Relaxed structures: CdHgTe2

The Cd and Hg atoms of CdHgTe2 were arranged in different patterns on the sites that they share. All patterns used one cell of 12 atoms with 6 of these sites, and the atoms and the lattice relaxed.

CdHgTe2 (Cm), Cm order with 39% unlike pairs, relaxed in r2SCAN:
{"group": "Cm", "cell": {"a": 15.398, "b": 4.647, "c": 13.115, "beta": 115.24}, "sites": [["Cd", "2a", 0.1668, 0.5, 0.3334], ["Cd", "2a", 0.3337, 0, 0.6664], ["Cd", "2a", 0.5, 0.5, 0.4998], ["Hg", "2a", 0.1667, 0.5, 0.833], ["Hg", "2a", 0.3329, 0, 0.1669], ["Hg", "2a", 0.4994, 0.5, 0.9998], ["Te", "2a", 0.0006, 0.5, 0.3757], ["Te", "2a", 0.1663, 0, 0.2089], ["Te", "2a", 0.1671, 0, 0.7076], ["Te", "2a", 0.333, 0.5, 0.0419], ["Te", "2a", 0.3337, 0.5, 0.5417], ["Te", "2a", 0.5, 0, 0.8748]]}

CdHgTe2 (Cm), Cm order with 39% unlike pairs, relaxed in PBEsol:
{"group": "Cm", "cell": {"a": 15.247, "b": 4.601, "c": 12.987, "beta": 115.24}, "sites": [["Cd", "2a", 0.0001, 0, 0.4999], ["Cd", "2a", 0.1668, 0.5, 0.3336], ["Cd", "2a", 0.3337, 0, 0.6662], ["Hg", "2a", 0.1666, 0.5, 0.8329], ["Hg", "2a", 0.333, 0, 0.167], ["Hg", "2a", 0.4994, 0.5, 0.9998], ["Te", "2a", 0.0006, 0.5, 0.3757], ["Te", "2a", 0.1662, 0, 0.209], ["Te", "2a", 0.1671, 0, 0.7076], ["Te", "2a", 0.3329, 0.5, 0.0418], ["Te", "2a", 0.3338, 0.5, 0.5417], ["Te", "2a", 0.4999, 0, 0.8747]]}

CdHgTe2 (Cm), Cm order with 39% unlike pairs, relaxed in r2SCAN+D3(BJ):
{"group": "Cm", "cell": {"a": 15.304, "b": 4.618, "c": 13.033, "beta": 115.24}, "sites": [["Cd", "2a", 0.1668, 0.5, 0.3334], ["Cd", "2a", 0.3337, 0, 0.6663], ["Cd", "2a", 0.4999, 0.5, 0.4998], ["Hg", "2a", 0.1667, 0.5, 0.833], ["Hg", "2a", 0.3329, 0, 0.167], ["Hg", "2a", 0.4995, 0.5, 0.9998], ["Te", "2a", 0.0006, 0.5, 0.3758], ["Te", "2a", 0.1663, 0, 0.209], ["Te", "2a", 0.1671, 0, 0.7076], ["Te", "2a", 0.333, 0.5, 0.0419], ["Te", "2a", 0.3336, 0.5, 0.5417], ["Te", "2a", 0.4999, 0, 0.8747]]}

CdHgTe2 (Cm), Cm order with 56% unlike pairs, relaxed in r2SCAN:
{"group": "Cm", "cell": {"a": 15.393, "b": 4.647, "c": 13.116, "beta": 115.22}, "sites": [["Cd", "2a", 0.333, 0, 0.6666], ["Cd", "2a", 0.4997, 0.5, 0.9998], ["Cd", "2a", 0.4998, 0.5, 0.4999], ["Hg", "2a", 0.1663, 0.5, 0.8327], ["Hg", "2a", 0.1668, 0.5, 0.3332], ["Hg", "2a", 0.3333, 0, 0.1661], ["Te", "2a", 0.0002, 0.5, 0.1242], ["Te", "2a", 0.1662, 0, 0.9578], ["Te", "2a", 0.1664, 0, 0.4586], ["Te", "2a", 0.3335, 0.5, 0.2915], ["Te", "2a", 0.3335, 0.5, 0.7912], ["Te", "2a", 0.4991, 0, 0.6238]]}

CdHgTe2 (Cm), Cm order with 56% unlike pairs, relaxed in PBEsol:
{"group": "Cm", "cell": {"a": 15.241, "b": 4.603, "c": 12.986, "beta": 115.22}, "sites": [["Cd", "2a", 0.333, 0, 0.6666], ["Cd", "2a", 0.4997, 0.5, 0.9996], ["Cd", "2a", 0.4997, 0.5, 0.4999], ["Hg", "2a", 0.1662, 0.5, 0.8327], ["Hg", "2a", 0.1668, 0.5, 0.3333], ["Hg", "2a", 0.3335, 0, 0.1662], ["Te", "2a", 0.0003, 0.5, 0.1241], ["Te", "2a", 0.1663, 0, 0.9579], ["Te", "2a", 0.1663, 0, 0.4586], ["Te", "2a", 0.3334, 0.5, 0.7911], ["Te", "2a", 0.3334, 0.5, 0.2915], ["Te", "2a", 0.4991, 0, 0.6238]]}

CdHgTe2 (Cm), relaxed in r2SCAN:
{"group": "Cm", "cell": {"a": 8.042, "b": 4.647, "c": 8.03, "beta": 109.47}, "sites": [["Cd", "2a", 0.4992, 0.5, 0.999], ["Hg", "2a", 0.4993, 0, 0.5], ["Te", "2a", 0.1242, 0, 0.3746], ["Te", "2a", 0.125, 0.5, 0.8764]]}

CdHgTe2 (Cm), relaxed in PBEsol:
{"group": "Cm", "cell": {"a": 7.961, "b": 4.604, "c": 7.949, "beta": 109.45}, "sites": [["Cd", "2a", 0.4993, 0.5, 0.9993], ["Hg", "2a", 0.4994, 0, 0.4999], ["Te", "2a", 0.1242, 0, 0.3746], ["Te", "2a", 0.1248, 0.5, 0.8762]]}

CdHgTe2 (Cm), relaxed in r2SCAN+D3(BJ):
{"group": "Cm", "cell": {"a": 7.993, "b": 4.619, "c": 7.98, "beta": 109.47}, "sites": [["Cd", "2a", 0.0008, 0, 0.001], ["Hg", "2a", 0.0006, 0.5, 0.4999], ["Te", "2a", 0.3751, 0, 0.1236], ["Te", "2a", 0.3758, 0.5, 0.6254]]}
